Relaxed structures: Sr3W2O9

In Sr3W2O9, every W atom was replaced by Mo or Te. Each began in the structure of Sr3W2O9, and the atoms and the lattice relaxed within its symmetry.

Sr3W2O9 (R-3c), unstable to distortion according to a learned potential, relaxed in LDA (VASP):
{"group": "R-3c", "cell": {"a": 9.617, "c": 13.266}, "sites": [["O", "18e", 0, 0.1526, 0.75], ["O", "36f", 0.0062, 0.1745, 0.4156], ["Sr", "18e", 0, 0.3263, 0.25], ["W", "12c", 0, 0, 0.1413]]}
